Hexagonal ThCoAu from first principles

ThCoAu was derived from ThNi2 (P6/mmm) by replacing Ni by Au, then replacing 50% of the Au by Co in an ordered pattern.

Our DFT code relaxed the cell in r2SCAN, with our DFT code's soft PAW datasets, plane waves to 500 eV, Gaussian smearing of 0.1 eV. A copy was also relaxed with PBEsol (our DFT code) and the machine-learned potential PET-OMat-S.

Computing times, on virtual CPUs of a shared Intel Xeon (Granite Rapids) server
Method | k-points | One run
r2SCAN (our DFT code) | 9×9×5 | 84 s on 4 CPUs
r2SCAN (VASP) | 9×9×5 | not given
PBEsol (our DFT code) | 9×9×5 | 1.8 min on 2 CPUs
r2SCAN (our DFT code, second run) | 9×9×5 | 2.9 min on 1 CPU
PET-OMat-S | n/a | under 1 s on 1 CPU
One run is the wall time to compute the 6-atom cell from scratch, at fixed geometry with those k-points, plus any analysis of its bands, orbitals and charges, which differs between methods.

The cell's proportions changed by 24% as it relaxed. A machine-learned potential finds that this structure, once disturbed, distorts and gains at least 102 meV per atom. r2SCAN tends to overstate a metal's moments. The density of states is a broadened average over interpolated bands, and can be 20% or more from the value at the Fermi level itself. Bulk ThCoAu was computed with parallel spins. At its relaxed geometry under PBEsol, the lower of two antiparallel starts ends within 15 meV per magnetic atom, so the true order is left open. That test may not hold for r2SCAN, which finds much larger moments.

The crystal is hexagonal (P63/mmc). Its primitive cell in JSON:
{"lattice_angstrom": [[4.3975, 0.0, 0.0], [-2.1988, 3.8084, 0.0], [0.0, 0.0, 7.6304]], "species": ["Co", "Co", "Au", "Au", "Th", "Th"], "fractional": [[0.3333, 0.6667, 0.25], [0.6667, 0.3333, 0.75], [0.3333, 0.6667, 0.75], [0.6667, 0.3333, 0.25], [0.0, 0.0, 0.0], [0.0, 0.0, 0.5]]}

Property | Method and value
Formation energy (eV/atom) | r2SCAN gives −0.290, PBEsol gives −0.291, PET-OMat-S gives −0.329
Spin moment per atom (μB) | r2SCAN gives 0.35, PBEsol gives 0.27
Volume per atom (Å³) | r2SCAN gives 21.30, PBEsol gives 20.36, PET-OMat-S gives 21.21
Density of states within 0.4 eV of E_F (states/eV per atom) | r2SCAN gives 0.95, PBEsol gives 1.10

It has no band gap in r2SCAN.

At 0 K, PET-OMat-S finds it unstable against strain.